Relaxed structures: La6Al2NO

In La6Al2NO, one Al atom in 8 was replaced by Si, Ga or Pb. All runs used one cell of 40 atoms, in which the atoms and the lattice relaxed.

La6Al2NO (Fm-3m), relaxed in HSE06:
{"group": "Fm-3m", "cell": {"a": 10.121}, "sites": [["Al", "8c", 0.25, 0.25, 0.25], ["La", "24e", 0, 0, 0.2523], ["N", "4b", 0, 0, 0.5], ["O", "4a", 0, 0, 0]]}

Si substituting for Al in La6Al2NO (Fm-3m), 1 in 8, relaxed in r2SCAN:
{"group": "P-43m", "cell": {"a": 10.112}, "sites": [["Al", "1a", 0, 0, 0], ["Al", "3c", 0, 0.5, 0.5], ["Al", "3d", 0, 0, 0.5], ["La", "12i", 0.0023, 0.2504, 0.7496], ["La", "12i", 0.2522, 0.2522, 0.5018], ["N", "4e", 0.2506, 0.2506, 0.7494], ["O", "4e", 0.2498, 0.2498, 0.2498], ["Si", "1b", 0.5, 0.5, 0.5]]}

Si substituting for Al in La6Al2NO (Fm-3m), 1 in 8, relaxed in PBEsol:
{"group": "P-43m", "cell": {"a": 9.968}, "sites": [["Al", "1a", 0, 0, 0], ["Al", "3c", 0, 0.5, 0.5], ["Al", "3d", 0, 0, 0.5], ["La", "12i", 0.002, 0.2505, 0.7495], ["La", "12i", 0.2526, 0.2526, 0.5015], ["N", "4e", 0.2505, 0.2505, 0.7495], ["O", "4e", 0.2497, 0.2497, 0.2497], ["Si", "1b", 0.5, 0.5, 0.5]]}

Si substituting for Al in La6Al2NO (Fm-3m), 1 in 8, relaxed in HSE06:
{"group": "P-43m", "cell": {"a": 10.096}, "sites": [["Al", "1a", 0, 0, 0], ["Al", "3c", 0, 0.5, 0.5], ["Al", "3d", 0, 0, 0.5], ["La", "12i", 0.0026, 0.2504, 0.7496], ["La", "12i", 0.2524, 0.2524, 0.5021], ["N", "4e", 0.2505, 0.2505, 0.7495], ["O", "4e", 0.2497, 0.2497, 0.2497], ["Si", "1b", 0.5, 0.5, 0.5]]}

Ga substituting for Al in La6Al2NO (Fm-3m), 1 in 8, relaxed in r2SCAN:
{"group": "P-43m", "cell": {"a": 10.127}, "sites": [["Al", "1a", 0, 0, 0], ["Al", "3c", 0, 0.5, 0.5], ["Al", "3d", 0, 0, 0.5], ["Ga", "1b", 0.5, 0.5, 0.5], ["La", "12i", 0.002, 0.2502, 0.7498], ["La", "12i", 0.2504, 0.2504, 0.502], ["N", "4e", 0.2503, 0.2503, 0.7497], ["O", "4e", 0.2501, 0.2501, 0.2501]]}

Ga substituting for Al in La6Al2NO (Fm-3m), 1 in 8, relaxed in PBEsol:
{"group": "P-43m", "cell": {"a": 9.98}, "sites": [["Al", "1a", 0, 0, 0], ["Al", "3c", 0, 0.5, 0.5], ["Al", "3d", 0, 0, 0.5], ["Ga", "1b", 0.5, 0.5, 0.5], ["La", "12i", 0.0018, 0.2502, 0.7498], ["La", "12i", 0.2506, 0.2506, 0.5017], ["N", "4e", 0.2502, 0.2502, 0.7498], ["O", "4e", 0.25, 0.25, 0.25]]}

Ga substituting for Al in La6Al2NO (Fm-3m), 1 in 8, relaxed in HSE06:
{"group": "P-43m", "cell": {"a": 10.114}, "sites": [["Al", "1a", 0, 0, 0], ["Al", "3c", 0, 0.5, 0.5], ["Al", "3d", 0, 0, 0.5], ["Ga", "1b", 0.5, 0.5, 0.5], ["La", "12i", 0.0023, 0.2503, 0.7497], ["La", "12i", 0.2502, 0.2502, 0.5023], ["N", "4e", 0.2502, 0.2502, 0.7498], ["O", "4e", 0.2501, 0.2501, 0.2501]]}

Pb substituting for Al in La6Al2NO (Fm-3m), 1 in 8, relaxed in r2SCAN:
{"group": "P-43m", "cell": {"a": 10.143}, "sites": [["Al", "1a", 0, 0, 0], ["Al", "3c", 0, 0.5, 0.5], ["Al", "3d", 0, 0, 0.5], ["La", "12i", 0.0021, 0.2496, 0.7504], ["La", "12i", 0.2477, 0.2477, 0.5021], ["N", "4e", 0.2499, 0.2499, 0.7501], ["O", "4e", 0.2499, 0.2499, 0.2499], ["Pb", "1b", 0.5, 0.5, 0.5]]}

Pb substituting for Al in La6Al2NO (Fm-3m), 1 in 8, relaxed in PBEsol:
{"group": "P-43m", "cell": {"a": 9.999}, "sites": [["Al", "1a", 0, 0, 0], ["Al", "3c", 0, 0.5, 0.5], ["Al", "3d", 0, 0, 0.5], ["La", "12i", 0.0018, 0.2495, 0.7505], ["La", "12i", 0.248, 0.248, 0.5018], ["N", "4e", 0.2499, 0.2499, 0.7501], ["O", "4e", 0.2498, 0.2498, 0.2498], ["Pb", "1b", 0.5, 0.5, 0.5]]}

Pb substituting for Al in La6Al2NO (Fm-3m), 1 in 8, relaxed in HSE06:
{"group": "P-43m", "cell": {"a": 10.127}, "sites": [["Al", "1a", 0, 0, 0], ["Al", "3c", 0, 0.5, 0.5], ["Al", "3d", 0, 0, 0.5], ["La", "12i", 0.0024, 0.2497, 0.7503], ["La", "12i", 0.2479, 0.2479, 0.5024], ["N", "4e", 0.2498, 0.2498, 0.7502], ["O", "4e", 0.2497, 0.2497, 0.2497], ["Pb", "1b", 0.5, 0.5, 0.5]]}
